AlTaC2 (P3m1)

This crystal was derived from AlVC2 (P3m1; itself made from SiC by substitution) by replacing V by Ta.

How was it computed?
Structure relaxed by PBEsol in the program GPAW. Relaxed separately: the machine-learned potential PET-OMat-S.

Computing times, on virtual CPUs of a shared server
Method | k-points | One run
PBEsol (GPAW) | 11×11×3 | 2 min on 4 CPUs
SCAN (VASP) | 11×11×3 | not given
PET-OMat-S | n/a | under 1 s on 1 CPU
One run is the wall time to compute the 12-atom cell from scratch, at fixed geometry with those k-points, plus any analysis of its bands, orbitals and charges, which differs between methods.

A machine-learned potential finds that this structure, once disturbed, distorts and gains at least 14 meV per atom. The density of states is a broadened average over interpolated bands, and can be 20% or more from the value at the Fermi level itself. The formation energy's elemental references include diamond-cubic C.

Where are the atoms?
The crystal is trigonal (P3m1). Its primitive cell in extended XYZ format, in Å:
12
Lattice="0 1.7022 -2.9484 0 1.7022 2.9484 14.1269 0 0" pbc="T T T"
C 12.45 0 0
C 4.55 0 0
C 9.904 1.702 0.983
C 2.197 1.702 -0.983
C 7.258 1.702 -0.983
C 0.172 1.702 0.983
Al 5.27 1.702 -0.983
Al 9.427 1.702 -0.983
Al 7.26 0 0
Ta 11.951 1.702 0.983
Ta 3.04 1.702 0.983
Ta 0.633 0 0

What is known of its stability?
At 0 K, PET-OMat-S finds a vibration that is very soft or unstable. In PBEsol it is unstable against its elements.

What does the calculation predict?
Property | PBEsol | PET-OMat-S
Formation energy (eV/atom) | 0.090 | 0.052
Volume per atom (Å³) | 11.82 | 12.17
Bulk modulus (GPa) | n/a | 171
Density of states within 0.4 eV of E_F (states/eV per atom) | 0.11 | n/a

It has no band gap in PBEsol, and the states at the Fermi level are mainly Ta d and C p.